Computed properties of Al4In7GaN12 (P3m1)

Al4In7GaN12 was modelled from AlB2N3 (P3m1; itself made from BN by substitution) by replacing 12.5% of the B by Ga in an ordered pattern, then replacing B by In.

How was it computed?
We optimised the atoms and lattice with plane-wave PBEsol, keeping the symmetry. We then ran the hybrid HSE03 on the result. For comparison we relaxed it with the machine-learned potential PET-OMat-S.

Computing times, on virtual CPUs of a shared Intel Xeon (Granite Rapids) server
Method | k-points | One run
PBEsol | 4×4×3 | 2.5 min on 1 CPU
r2SCAN | 4×4×3 | 69 s on 1 CPU
HSE03 | 2×2×2 | 2.5 min on 1 CPU
PET-OMat-S | n/a | under 1 s on 1 CPU
One run is the wall time to compute the 24-atom cell from scratch, at fixed geometry with those k-points, plus any analysis of its bands, orbitals and charges, which differs between methods.

What does the calculation predict?
Band gap (eV): PBEsol gives 0.47, HSE03 gives 1.36
Formation energy (eV/atom): PBEsol gives −0.434, PET-OMat-S gives −0.404
Volume per atom (Å³): PBEsol gives 13.38, PET-OMat-S gives 13.81
Bulk modulus (GPa): PET-OMat-S gives 140
Harmonic-mean electron mass (m_e): PBEsol gives 0.080
Harmonic-mean hole mass (m_e): PBEsol gives 0.21

In PBEsol the gap is direct; the valence edge is mainly N p; the conduction edge is mainly N s and In s.

What is known of its stability?
At 0 K, PBEsol finds no imaginary vibration at the zone centre.

Where are the atoms?
Trigonal, P3m1 (No. 156), with a = 6.695 Å, c = 8.275 Å
Ga 1a (0, 0, 0.987)
In 3d (0.5006, 0.0011, 0.991), 3d (0.1638, 0.3276, 0.340), 1c (2/3, 1/3, 0.352)
N 3d (0.3123, 0.1561, 0.900), 1b (1/3, 2/3, 0.891), 3d (0.1657, 0.3314, 0.604), 1c (2/3, 1/3, 0.616), 1a (0, 0, 0.224), 3d (0.5011, 0.0022, 0.247)
Al 3d (0.3283, 0.1642, 0.673), 1b (1/3, 2/3, 0.666)

Al has 4 N at 1.86 to 2.02 Å; In has 4 N at 2.10 to 2.19 Å; Ga has 4 N at 1.95 to 1.96 Å.